Relaxed structures: HfNiSi

In HfNiSi, every Hf atom was replaced by Ti or Ta. Each began in the structure of HfNiSi, and the atoms and the lattice relaxed within its symmetry.

TaNiSi (F-43m), held on the lattice of HfNiSi, spin-polarized, relaxed in PBEsol (VASP):
{"group": "F-43m", "cell": {"a": 5.72}, "sites": [["Ni", "4a", 0, 0, 0], ["Si", "4d", 0.25, 0.25, 0.75], ["Ta", "4c", 0.25, 0.25, 0.25]]}
